Relaxed structures: HfTe2

In HfTe2, every Hf atom was replaced by Ti, Ni or Zr. Each began in the structure of HfTe2, and the atoms and the lattice relaxed within its symmetry.

HfTe2 (P-3m1), relaxed in PBE+D3(BJ) (VASP):
{"group": "P-3m1", "cell": {"a": 3.882, "c": 6.56}, "sites": [["Hf", "1a", 0, 0, 0], ["Te", "2d", "1/3", "2/3", 0.2732]]}

HfTe2 (P-3m1), relaxed in optB88-vdW (SIESTA):
{"group": "P-3m1", "cell": {"a": 3.975, "c": 6.731}, "sites": [["Hf", "1a", 0, 0, 0], ["Te", "2d", "1/3", "2/3", 0.2624]]}

TiTe2 (P-3m1), relaxed in PBE+D3(BJ) (VASP):
{"group": "P-3m1", "cell": {"a": 3.695, "c": 6.374}, "sites": [["Te", "2d", "1/3", "2/3", 0.2717], ["Ti", "1a", 0, 0, 0]]}

TiTe2 (P-3m1), relaxed in optB88-vdW (SIESTA):
{"group": "P-3m1", "cell": {"a": 3.81, "c": 6.62}, "sites": [["Te", "2d", "1/3", "2/3", 0.2596], ["Ti", "1a", 0, 0, 0]]}

NiTe2 (P-3m1), relaxed in PBE+D3(BJ) (VASP):
{"group": "P-3m1", "cell": {"a": 3.836, "c": 5.125}, "sites": [["Ni", "1a", 0, 0, 0], ["Te", "2d", "1/3", "2/3", 0.2562]]}

NiTe2 (P-3m1), relaxed in optB88-vdW (SIESTA):
{"group": "P-3m1", "cell": {"a": 3.881, "c": 5.431}, "sites": [["Ni", "1a", 0, 0, 0], ["Te", "2d", "1/3", "2/3", 0.2488]]}

ZrTe2 (P-3m1), relaxed in optB88-vdW (SIESTA):
{"group": "P-3m1", "cell": {"a": 3.984, "c": 6.726}, "sites": [["Te", "2d", "1/3", "2/3", 0.2676], ["Zr", "1a", 0, 0, 0]]}

TiTe2 (P-3m1), held on the lattice of HfTe2, relaxed in PBE+D3(BJ) (VASP):
{"group": "P-3m1", "cell": {"a": 3.882, "c": 6.56}, "sites": [["Te", "2d", "1/3", "2/3", 0.2553], ["Ti", "1a", 0, 0, 0]]}

TiTe2 (P-3m1), held on the lattice of HfTe2, relaxed in optB88-vdW (SIESTA):
{"group": "P-3m1", "cell": {"a": 3.975, "c": 6.731}, "sites": [["Te", "2d", "1/3", "2/3", 0.2469], ["Ti", "1a", 0, 0, 0]]}
